Crystal record: In2GaNAs2 (I-4m2)

In2GaNAs2 was modelled from In2GaNP2 (I-4m2; itself made from InP by substitution) by replacing P by As.

Method
PBEsol: plane-wave DFT (VASP), gave the structure
PET-OMat-S: machine-learned potential, relaxed for itself

Computing times, on virtual CPUs of a shared server
Method | k-points | One run
PBEsol (VASP) | 9×9×9 | 3.7 min on 1 CPU
LAK (VASP) | 9×9×9 | 7.6 min on 2 CPUs
PET-OMat-S | n/a | under 1 s on 1 CPU
One run is the wall time to compute the 6-atom cell from scratch, at fixed geometry with those k-points, plus any analysis of its bands, orbitals and charges, which differs between methods.

Structure
The crystal is tetragonal (I-4m2). Its primitive cell in fractional coordinates:
a, b, c = 3.947, 3.947, 8.784 Å; α, β, γ = 102.99°, 77.01°, 90°
N 0.25 0.25 0.5
As 0.5848 0.9152 0.8303
As 0.9152 0.5848 0.1697
Ga 0 0 0
In 0.3148 0.6852 0.3704
In 0.6852 0.3148 0.6296

In has 2 As at 2.59 and 2 N at 2.25 Å; Ga has 4 As at 2.43 Å.

Properties
Property | Method and value
Formation energy (eV/atom) | PBEsol gives −0.048, PET-OMat-S gives −0.057
Volume per atom (Å³) | PBEsol gives 21.63, PET-OMat-S gives 22.63
Bulk modulus (GPa) | PET-OMat-S gives 68

It has no band gap in PBEsol.

Stability
At 0 K, PET-OMat-S finds no imaginary vibration in a supercell of 24 atoms.